Relaxed structures: InGaTe2

A second layer was laid on a sheet of InGaTe2, in different stackings. The atoms and the in-plane lattice relaxed, and the threefold axis kept the layers from sliding.

A sheet of InGaTe2, relaxed in r2SCAN+D3(BJ) (VASP):
4
Lattice="4.1819 0 0 -2.0909 3.6216 0 0 0 18.5282" pbc="T T F"
Te 2.091 1.207 6.62
Ga 0 2.414 7.842
In 0 2.414 10.451
Te 2.091 1.207 11.898

A sheet of InGaTe2, relaxed in rev-vdW-DF2 (Quantum ESPRESSO):
4
Lattice="4.2068 0 0 -2.1034 3.6432 0 0 0 18.5282" pbc="T T F"
Te 2.103 1.214 6.588
Ga 0 2.429 7.835
In 0 2.429 10.461
Te 2.103 1.214 11.927

A sheet of InGaTe2, two layers, parallel, Te over a hollow, relaxed in r2SCAN+D3(BJ) (VASP):
8
Lattice="4.1837 0 0 -2.0919 3.6232 0 0 0 26.5687" pbc="T T F"
Te 0 2.415 6.281
Ga 0 0 7.501
In 0 0 10.108
Te 0 2.415 11.552
Te 2.092 1.208 15.022
Ga 0 2.415 16.241
In 0 2.415 18.849
Te 2.092 1.208 20.295

A sheet of InGaTe2, two layers, parallel, Te over a hollow, relaxed in rev-vdW-DF2 (Quantum ESPRESSO):
8
Lattice="4.2099 0 0 -2.1049 3.6458 0 0 0 26.5687" pbc="T T F"
Te 0 2.431 6.288
Ga 0 0 7.531
In 0 0 10.158
Te 0 2.431 11.624
Te 2.105 1.215 14.945
Ga 0 2.431 16.193
In 0 2.431 18.822
Te 2.105 1.215 20.288

A sheet of InGaTe2, two layers, parallel, Te over a hollow, relaxed in LDA (GPAW):
8
Lattice="4.1158 0 0 -2.0579 3.5644 0 0 0 26.5687" pbc="T T F"
Te 0 2.376 6.474
Ga 0 0 7.693
In 0 0 10.256
Te 0 2.376 11.694
Te 2.058 1.188 14.872
Ga 0 2.376 16.1
In 0 2.376 18.664
Te 2.058 1.188 20.097

A sheet of InGaTe2, two layers, turned 180°, Te over In, relaxed in r2SCAN+D3(BJ) (VASP):
8
Lattice="4.1815 0 0 -2.0908 3.6213 0 0 0 26.5687" pbc="T T F"
Te 0 2.414 6.266
Ga 0 0 7.487
In 0 0 10.093
Te 0 2.414 11.541
Te 0 0 15.035
Ga 0 2.414 16.255
In 0 2.414 18.863
Te 0 0 20.311

A sheet of InGaTe2, two layers, turned 180°, Te over In, relaxed in rev-vdW-DF2 (Quantum ESPRESSO):
8
Lattice="4.2054 0 0 -2.1027 3.642 0 0 0 26.5687" pbc="T T F"
Te 0 2.428 6.246
Ga 0 0 7.491
In 0 0 10.119
Te 0 2.428 11.591
Te 0 0 14.982
Ga 0 2.428 16.233
In 0 2.428 18.86
Te 0 0 20.327

A sheet of InGaTe2, two layers, turned 180°, Te over In, relaxed in LDA (GPAW):
8
Lattice="4.1109 0 0 -2.0555 3.5602 0 0 0 26.5687" pbc="T T F"
Te 0 2.373 6.442
Ga 0 0 7.664
In 0 0 10.227
Te 0 2.373 11.671
Te 0 0 14.898
Ga 0 2.373 16.128
In 0 2.373 18.692
Te 0 0 20.128
